Relaxed structures: Al4C3

In Al4C3, one Al atom in 16 (site 1 of 2) was replaced by Si, Zn or Hg. All runs used one cell of 28 atoms, in which the atoms and the lattice relaxed.

Si substituting for Al (site 1 of 2) in Al4C3 (R-3m), 1 in 16, spin-polarized, relaxed in r2SCAN (VASP):
{"group": "R3m", "cell": {"a": 6.649, "c": 24.761}, "sites": [["Al", "3a", 0, 0, 0.2061], ["Al", "3a", 0, 0, 0.6291], ["Al", "3a", 0, 0, 0.7954], ["Al", "9b", 0.0034, 0.5017, 0.3697], ["Al", "9b", 0.0037, 0.5018, 0.6285], ["Al", "9b", 0.1667, 0.3335, 0.5387], ["Al", "9b", 0.1672, 0.3343, 0.1289], ["C", "3a", 0, 0, 0.2857], ["C", "3a", 0, 0, 0.5006], ["C", "3a", 0, 0, 0.7176], ["C", "9b", 0.0003, 0.5002, 0.2833], ["C", "9b", 0.1676, 0.3352, 0.8339], ["C", "9b", 0.1737, 0.3474, 0.0499], ["Si", "3a", 0, 0, 0.3669]]}

Si substituting for Al (site 1 of 2) in Al4C3 (R-3m), 1 in 16, spin-polarized, relaxed in PBEsol (GPAW):
{"group": "R3m", "cell": {"a": 6.665, "c": 24.867}, "sites": [["Al", "3a", 0, 0, 0.2046], ["Al", "3a", 0, 0, 0.371], ["Al", "3a", 0, 0, 0.7938], ["Al", "9b", 0.0008, 0.5004, 0.2046], ["Al", "9b", 0.1668, 0.3337, 0.1279], ["Al", "9b", 0.1681, 0.3361, 0.9633], ["Al", "9b", 0.1685, 0.3371, 0.7053], ["C", "3a", 0, 0, 0.2824], ["C", "3a", 0, 0, 0.4995], ["C", "3a", 0, 0, 0.7141], ["C", "9b", 0.0019, 0.501, 0.4994], ["C", "9b", 0.0144, 0.5072, 0.2835], ["C", "9b", 0.1669, 0.3338, 0.05], ["Si", "3a", 0, 0, 0.633]]}

Zn substituting for Al (site 1 of 2) in Al4C3 (R-3m), 1 in 16, relaxed in r2SCAN (VASP):
{"group": "R3m", "cell": {"a": 6.668, "c": 25.107}, "sites": [["Al", "3a", 0, 0, 0.2044], ["Al", "3a", 0, 0, 0.6293], ["Al", "3a", 0, 0, 0.7934], ["Al", "9b", 0.0024, 0.5012, 0.369], ["Al", "9b", 0.1675, 0.335, 0.1271], ["Al", "9b", 0.1677, 0.3354, 0.5401], ["Al", "9b", 0.1692, 0.3384, 0.9645], ["C", "3a", 0, 0, 0.2798], ["C", "3a", 0, 0, 0.5007], ["C", "3a", 0, 0, 0.7167], ["C", "9b", 0.0023, 0.5011, 0.4997], ["C", "9b", 0.0091, 0.5046, 0.7173], ["C", "9b", 0.1669, 0.3339, 0.6168], ["Zn", "3a", 0, 0, 0.3724]]}

Zn substituting for Al (site 1 of 2) in Al4C3 (R-3m), 1 in 16, relaxed in PBEsol (GPAW):
{"group": "R3m", "cell": {"a": 6.679, "c": 25.193}, "sites": [["Al", "3a", 0, 0, 0.2042], ["Al", "3a", 0, 0, 0.6292], ["Al", "3a", 0, 0, 0.7934], ["Al", "9b", 0.0019, 0.5009, 0.3694], ["Al", "9b", 0.1678, 0.3356, 0.5401], ["Al", "9b", 0.168, 0.3359, 0.127], ["Al", "9b", 0.1692, 0.3384, 0.9644], ["C", "3a", 0, 0, 0.2798], ["C", "3a", 0, 0, 0.5009], ["C", "3a", 0, 0, 0.7166], ["C", "9b", 0.0023, 0.5011, 0.4996], ["C", "9b", 0.0068, 0.5034, 0.7171], ["C", "9b", 0.1671, 0.3341, 0.617], ["Zn", "3a", 0, 0, 0.372]]}

Hg substituting for Al (site 1 of 2) in Al4C3 (R-3m), 1 in 16, relaxed in r2SCAN (VASP):
{"group": "R3m", "cell": {"a": 6.729, "c": 25.37}, "sites": [["Al", "3a", 0, 0, 0.2042], ["Al", "3a", 0, 0, 0.6272], ["Al", "3a", 0, 0, 0.793], ["Al", "9b", 0.006, 0.503, 0.3673], ["Al", "9b", 0.0068, 0.5034, 0.7948], ["Al", "9b", 0.1671, 0.3342, 0.54], ["Al", "9b", 0.1689, 0.3378, 0.9625], ["C", "3a", 0, 0, 0.278], ["C", "3a", 0, 0, 0.5022], ["C", "3a", 0, 0, 0.7165], ["C", "9b", 0.0034, 0.5017, 0.5002], ["C", "9b", 0.0353, 0.5176, 0.7188], ["C", "9b", 0.1668, 0.3335, 0.6165], ["Hg", "3a", 0, 0, 0.3788]]}
